Relaxed structures: TiO2

Films of TiO2 with (101) faces were cut to different thicknesses. Each has the bulk's composition, and bare surfaces. The in-plane lattice was held at the bulk's, and all atoms relaxed.

The (101) surface of TiO2 (P42/mnm), 5.0 Å film, relaxed in PBE (Quantum ESPRESSO):
12
Lattice="4.646 0 0 0 5.5116 0 0 0 17.0268" pbc="T T F"
O 1.236 2.695 6.52
O 1.087 5.451 6.52
Ti 2.004 1.325 7.389
Ti 0.319 4.081 7.389
O 3.645 2.325 7.96
O 3.324 5.08 7.96
O 1.322 1.152 9.067
O 1.001 3.908 9.067
Ti 4.327 2.152 9.638
Ti 2.642 4.908 9.638
O 3.559 0.782 10.506
O 3.41 3.538 10.506

The (101) surface of TiO2 (P42/mnm), 7.5 Å film, relaxed in PBE (Quantum ESPRESSO):
18
Lattice="4.646 0 0 0 5.5116 0 0 0 19.5278" pbc="T T F"
O 1.303 2.687 6.575
O 1.02 5.443 6.575
Ti 2.153 1.32 7.349
Ti 0.17 4.075 7.349
O 3.732 2.307 8.03
O 3.237 5.063 8.03
O 1.416 1.153 9.045
O 0.907 3.909 9.045
Ti 0 2.318 9.764
Ti 2.323 5.074 9.764
O 3.739 0.727 10.483
O 3.23 3.483 10.483
O 0.914 2.329 11.498
O 1.409 5.085 11.498
Ti 4.476 0.561 12.179
Ti 2.493 3.316 12.179
O 3.343 1.949 12.952
O 3.626 4.705 12.952

The (101) surface of TiO2 (P42/mnm), 10.0 Å film, relaxed in PBE (Quantum ESPRESSO):
24
Lattice="4.646 0 0 0 5.5116 0 0 0 22.0289" pbc="T T F"
O 1.316 2.697 6.529
O 1.007 5.452 6.529
Ti 2.062 1.25 7.347
Ti 0.261 4.005 7.347
O 3.718 2.351 7.998
O 3.251 5.107 7.998
O 1.385 1.122 9.027
O 0.938 3.877 9.027
Ti 4.467 2.263 9.698
Ti 2.502 5.018 9.698
O 3.744 0.744 10.532
O 3.225 3.5 10.532
O 0.902 2.295 11.497
O 1.421 5.051 11.497
Ti 0.179 0.777 12.33
Ti 2.144 3.532 12.33
O 3.261 1.918 13.002
O 3.708 4.673 13.002
O 0.928 0.688 14.031
O 1.395 3.444 14.031
Ti 2.584 1.79 14.682
Ti 4.385 4.545 14.682
O 3.33 0.343 15.5
O 3.639 3.098 15.5

The (101) surface of TiO2 (P42/mnm), 12.5 Å film, relaxed in PBE (Quantum ESPRESSO):
30
Lattice="4.646 0 0 0 5.5116 0 0 0 24.5299" pbc="T T F"
O 1.299 2.685 6.549
O 1.024 5.44 6.549
Ti 2.1 1.278 7.35
Ti 0.223 4.034 7.35
O 3.72 2.328 8.017
O 3.249 5.084 8.017
O 1.392 1.13 9.032
O 0.931 3.885 9.032
Ti 4.545 2.272 9.725
Ti 2.424 5.028 9.725
O 3.734 0.747 10.521
O 3.235 3.502 10.521
O 0.892 2.281 11.495
O 1.431 5.036 11.495
Ti 0 0.721 12.265
Ti 2.323 3.477 12.265
O 3.215 1.918 13.035
O 3.754 4.673 13.035
O 0.912 0.696 14.009
O 1.411 3.452 14.009
Ti 2.222 1.926 14.805
Ti 0.101 4.682 14.805
O 3.254 0.313 15.498
O 3.715 3.069 15.498
O 1.397 1.87 16.513
O 0.926 4.626 16.513
Ti 2.546 0.164 17.18
Ti 4.423 2.92 17.18
O 3.622 1.514 17.981
O 3.347 4.269 17.981
